Crystal record: BaSrSb2As2 (Pm)

The starting structure is a calculated one from the Open Quantum Materials Database.

Our DFT code relaxed the cell in PBEsol, with our DFT code's soft PAW datasets, plane waves to 420 eV, Gaussian smearing of 0.1 eV. A copy was also relaxed with the machine-learned potential MACE-MPA-0 and r2SCAN (VASP).

Computing times, on virtual CPUs of a shared Intel Xeon server
Method | k-points | One run
PBEsol (our DFT code) | 9×9×4 | 3 min on 1 CPU
r2SCAN (VASP) | 9×9×4 | not given
TM (VASP) | 9×9×4 | not given
HSE06 (our DFT code) | 7×7×3 | 2.2 min on 4 CPUs
MACE-MPA-0 | n/a | under 1 s on 1 CPU
One run is the wall time to compute the 6-atom cell from scratch, at fixed geometry with those k-points, plus any analysis of its bands, orbitals and charges, which differs between methods.

PBEsol: This metal's shear constants change too much with the k-mesh or smearing to give. The density of states is a broadened average over interpolated bands, and can be 20% or more from the value at the Fermi level itself.

Formation energy (eV/atom): PBEsol gives −0.784, MACE-MPA-0 gives −0.747, r2SCAN gives −0.913
Volume per atom (Å³): PBEsol gives 29.49, MACE-MPA-0 gives 31.30, r2SCAN gives 31.04
Bulk modulus (GPa): PBEsol gives 31, MACE-MPA-0 gives 33
Density of states at E_F (states/eV per atom): PBEsol gives 0.30, r2SCAN gives 0.27

It has no band gap in PBEsol, and the states at the Fermi level are mainly Sb p and As p. It has none in HSE06 either. With 12×12×6 k-points in place of 9×9×4, PBEsol gives a density of states at E_F of 0.34 states/eV per atom.

At 0 K, PBEsol finds no imaginary vibration at the zone centre.

The crystal is monoclinic, Pm (No. 6), with a = 4.488 Å, b = 4.262 Å, c = 9.467 Å, β = 102.4°. Its sites are As 1a (0.373, 0, 0.714), 1b (0.435, 1/2, 0.860); Sr 1b (0.819, 1/2, 0.600); Sb 1a (0.628, 0, 0.299), 1b (0.199, 1/2, 0.320); Ba 1a (0.001, 0, 0.000).